Relaxed structures: MnMoO4

In MnMoO4, one Mo atom in 4 was replaced by V, Cr or W. All runs used one cell of 24 atoms, in which the atoms and the lattice relaxed.

MnMoO4 (P2/c), spin-polarized, relaxed in PBEsol (Quantum ESPRESSO):
{"group": "P2/c", "cell": {"a": 4.649, "b": 5.63, "c": 4.926, "beta": 90.5}, "sites": [["Mn", "2e", 0, 0.3322, 0.25], ["Mo", "2f", 0.5, 0.1771, 0.75], ["O", "4g", 0.2388, 0.3775, 0.5978], ["O", "4g", 0.2789, 0.1103, 0.0675]]}

V substituting for Mo in MnMoO4 (P2/c), 1 in 4, spin-polarized, relaxed in PBEsol (Quantum ESPRESSO):
24
Lattice="-4.3478 4.9555 0.1534 -4.7416 -4.7843 0.3895 4.8793 0.0357 5.2922" pbc="T T T"
O -3.474 0.407 0.829
O -5.442 2.226 0.908
O -5.663 -2.684 1.039
O -7.993 0.533 1.109
Mo -4.335 3.837 1.104
Mo -4.545 -1.191 1.226
Mn -2.159 1.311 2.009
Mn -2.256 -3.577 2.121
O -1.11 -0.355 2.187
O -3.107 3.016 2.217
O -3.28 -1.903 2.351
O -5.633 -0.319 2.442
O 1.44 0.505 3.39
O -0.924 2.082 3.498
O -1.071 -2.795 3.619
O -3.154 0.597 3.67
Mn -2.1 -1.094 3.849
Mn -1.902 3.776 3.755
Mo 0.328 1.319 4.609
V 0.127 -3.553 4.652
O 3.831 -0.283 4.715
O 1.449 2.869 4.806
O 1.207 -2.023 4.911
O -0.757 -0.219 5.006

Cr substituting for Mo in MnMoO4 (P2/c), 1 in 4, spin-polarized, relaxed in PBEsol (Quantum ESPRESSO):
24
Lattice="-4.2594 4.8901 0.1495 -4.6277 -4.7024 0.3808 4.7692 0.0242 5.1514" pbc="T T T"
O -3.245 0.536 0.932
Mo -4.235 3.655 0.885
Mo -4.475 -1.038 1.002
O -5.46 2.082 1.031
O -5.57 -2.675 1.081
O -7.77 0.588 1.142
O -1.066 -0.32 2.129
Mn -1.989 1.281 2.101
Mn -2.306 -3.498 2.224
O -3.019 2.894 2.153
O -3.223 -1.895 2.293
O -5.532 -0.22 2.372
O 1.392 0.419 3.315
O -0.892 2.127 3.415
O -1.117 -2.695 3.493
O -3.015 0.537 3.537
Mn -1.875 3.72 3.514
Mn -2.063 -1.078 3.56
O 3.658 -0.389 4.547
O 1.532 2.915 4.55
Cr 0.14 -3.497 4.705
O 1.264 -1.896 4.724
Mo 0.331 1.302 4.715
O -0.876 -0.313 4.765

W substituting for Mo in MnMoO4 (P2/c), 1 in 4, spin-polarized, relaxed in PBEsol (Quantum ESPRESSO):
24
Lattice="-4.4817 5.0498 0.1594 -4.8234 -4.8178 0.3951 4.9912 0.0068 5.3543" pbc="T T T"
O -3.571 0.44 0.83
O -5.573 2.286 0.911
O -5.728 -2.644 1.02
O -8.24 0.552 1.102
Mo -4.476 3.816 1.19
Mo -4.623 -1.073 1.306
Mn -2.163 1.331 1.979
Mn -2.35 -3.601 2.098
O -1.101 -0.412 2.207
O -3.206 3.083 2.253
O -3.381 -1.846 2.375
O -5.759 -0.291 2.48
O 1.439 0.529 3.417
O -0.932 2.09 3.526
O -1.102 -2.845 3.653
O -3.214 0.647 3.704
Mn -1.973 3.84 3.799
Mn -2.142 -1.093 3.935
Mo 0.321 1.334 4.595
W 0.152 -3.599 4.755
O 3.911 -0.316 4.807
O 1.419 2.876 4.883
O 1.26 -2.048 5.004
O -0.731 -0.191 5.079
